Computed properties of MnNi5Ga4 (P4/mmm)

MnNi5Ga4 was modelled from MnCo5Ga4 (P4/mmm) by replacing Co by Ni.

How was it computed?
We optimised the atoms and lattice with plane-wave PBEsol, keeping the symmetry. For comparison we relaxed it with the hybrid HSE06 and the machine-learned potential MACE-MPA-0.

Computing times, on virtual CPUs of a shared AMD EPYC server
Method | k-points | One run
PBEsol | 11×11×2 | 54 s on 1 CPU
HSEsol | 10×10×2 | 51 s on 8 CPUs
HSE06 | 10×10×2 | 58 s on 8 CPUs
MACE-MPA-0 | n/a | under 1 s on 1 CPU
PBEsol+DMFT (w2dynamics) | 12×12×2 | not given
One run is the wall time to compute the 10-atom cell from scratch, at fixed geometry with those k-points, plus any analysis of its bands, orbitals and charges, which differs between methods. DMFT's k-points and times are for primitive cells, which can have fewer atoms, and one run covers its bands and all the iterations of its loop.

PBEsol: This metal's shear constants change too much with the k-mesh or smearing to give. The formation energy's elemental references include antiferromagnetic fcc Mn. HSE06 tends to make a metal's bands too wide and its moments too large, so a GGA is often nearer to measurement. Bulk MnNi5Ga4 was computed with parallel spins. At its relaxed geometry under PBEsol, one antiparallel start ends within 15 meV per magnetic atom, so the true order is left open.

Where are the atoms?
{"space_group": "P4/mmm (No. 123)", "abc_angstrom": [2.896, 2.896, 14.108], "angles": [90, 90, 90], "sites": [["Mn", "1a", 0, 0, 0], ["Ni", "1d", 0.5, 0.5, 0.5], ["Ni", "2h", 0.5, 0.5, 0.0994], ["Ni", "2h", 0.5, 0.5, 0.2991], ["Ga", "2g", 0, 0, 0.197], ["Ga", "2g", 0, 0, 0.3993]]}

What does the calculation predict?
Formation energy (eV/atom): PBEsol gives −0.333, MACE-MPA-0 gives −0.328
Spin moment per atom (μB): PBEsol gives 0.41, HSE06 gives 0.61
Volume per atom (Å³): PBEsol gives 11.83, MACE-MPA-0 gives 12.49
Bulk modulus (GPa): PBEsol gives 176, MACE-MPA-0 gives 151

It has no band gap in PBEsol. It has none in HSEsol or HSE06 either. r2SCAN in a DFT program has no result, as its electronic state failed the program's own checks. Dynamical mean-field theory (PBEsol+DMFT in w2dynamics; U = 6 eV and J = 0.76 eV on Mn d; U = 8.5 eV and J = 0.93 eV on Ni d) describes the paramagnet at 600 K. Such results depend on U and J. The paramagnet is a metal whose carriers scatter off the localised d electrons of Mn, so no mass enhancement is given. It has unscreened d moments of up to 3.5 μB.

What is known of its stability?
At 0 K, PBEsol finds no imaginary vibration at the zone centre.